Trigonal Y2SnN from first principles

The starting structure is a calculated one from the Alexandria database (agm001935478).

How was it computed?
We optimised the atoms and lattice with plane-wave r2SCAN, keeping the symmetry. For comparison we relaxed it with PBEsol.

Computing times, on virtual CPUs of a shared AMD EPYC server
Method | k-points | One run
r2SCAN | 12×12×12 | 66 s on 1 CPU
PBEsol | 12×12×12 | 24 s on 1 CPU
r2SCAN+D3(BJ) | 12×12×12 | 37 s on 1 CPU
HSE06 | 10×10×10 | 30 s on 8 CPUs
One run is the wall time to compute the 4-atom cell from scratch, at fixed geometry with those k-points, plus any analysis of its bands, orbitals and charges, which differs between methods.

The plasma energy is the unscreened one, from the bands' slopes on the Fermi surface, which was sampled on a fine grid of its own, and not on the k-mesh. It is not the plasmon's energy, which is shifted by transitions between bands. Among metals that have been measured, Drude fits to optical data mostly come within 10% of such values for simple and noble metals. They are up to about 40% lower for transition metals and their compounds, and lower still for strongly correlated ones. The mean over directions is a root mean square, and can be far from the value in any one direction: here the values in the basal plane and along c differ by a factor of up to 2.1. The resistivity is only the part that phonons cause in a perfect, ordered crystal, by the Boltzmann equation with harmonic phonons and no thermal expansion. In tests, half of 74 compounds measured 1.1 to 2 times r2SCAN's value, or 1.2 to 2.1 times PBEsol's, in part from their defects. A quarter measured more, carbides often several times as much, and a few about a third less than was computed. The mean over directions is the inverse of the mean conductivity, and is near a polycrystal's value.

Where are the atoms?
The crystal is trigonal (R-3m). Its primitive cell in fractional coordinates:
a, b, c = 3.549, 3.549, 7.887 Å; α, β, γ = 90°, 103°, 120°
N 0 0.5 0.5
Y 0.4485 0.2242 0.6727
Y 0.5515 0.7758 0.3273
Sn 0 0 0

What is known of its stability?
At 0 K, r2SCAN finds no imaginary vibration in a supercell of 256 atoms.

What does the calculation predict?
Property | Method and value
Formation energy (eV/atom) | r2SCAN gives −1.315, PBEsol gives −1.295
Volume per atom (Å³) | r2SCAN gives 20.77, PBEsol gives 20.17
Resistivity from phonons at 300 K (mean over directions), in μΩ cm | r2SCAN gives 32.7, PBEsol gives 22.2
Drude plasma energy (mean over directions), in eV | r2SCAN gives 3.87, PBEsol gives 3.88

It has no band gap in r2SCAN, and the states at the Fermi level are mainly Y d. It has none in HSE06 either.